Relaxed structures: HfAuAl

The crystal structure of HfAuAl was changed from F-43m to P-6m2 or P63/mmc. The composition was held, and the atoms and the lattice relaxed within each structure's symmetry.

HfAuAl (F-43m), relaxed in WC (GPAW):
{"group": "F-43m", "cell": {"a": 6.232}, "sites": [["Al", "4b", 0, 0, 0.5], ["Au", "4c", 0.25, 0.25, 0.25], ["Hf", "4a", 0, 0, 0]]}

HfAuAl (F-43m), relaxed in HSE06 (VASP):
{"group": "F-43m", "cell": {"a": 6.232}, "sites": [["Al", "4b", 0, 0, 0.5], ["Au", "4c", 0.25, 0.25, 0.25], ["Hf", "4a", 0, 0, 0]]}

HfAuAl (P-6m2), relaxed in WC (GPAW):
{"group": "P-6m2", "cell": {"a": 4.417, "c": 3.169}, "sites": [["Al", "1f", "2/3", "1/3", 0.5], ["Au", "1d", "1/3", "2/3", 0.5], ["Hf", "1a", 0, 0, 0]]}

HfAuAl (P-6m2), relaxed in HSE06 (VASP):
{"group": "P-6m2", "cell": {"a": 4.415, "c": 3.185}, "sites": [["Al", "1f", "2/3", "1/3", 0.5], ["Au", "1d", "1/3", "2/3", 0.5], ["Hf", "1a", 0, 0, 0]]}

HfAuAl (P63/mmc), relaxed in WC (GPAW):
{"group": "P6_3/mmc", "cell": {"a": 4.455, "c": 6.193}, "sites": [["Al", "2d", "1/3", "2/3", 0.75], ["Au", "2c", "1/3", "2/3", 0.25], ["Hf", "2a", 0, 0, 0]]}

HfAuAl (P63/mmc), relaxed in HSE06 (VASP):
{"group": "P6_3/mmc", "cell": {"a": 4.415, "c": 6.351}, "sites": [["Al", "2d", "1/3", "2/3", 0.75], ["Au", "2c", "1/3", "2/3", 0.25], ["Hf", "2a", 0, 0, 0]]}
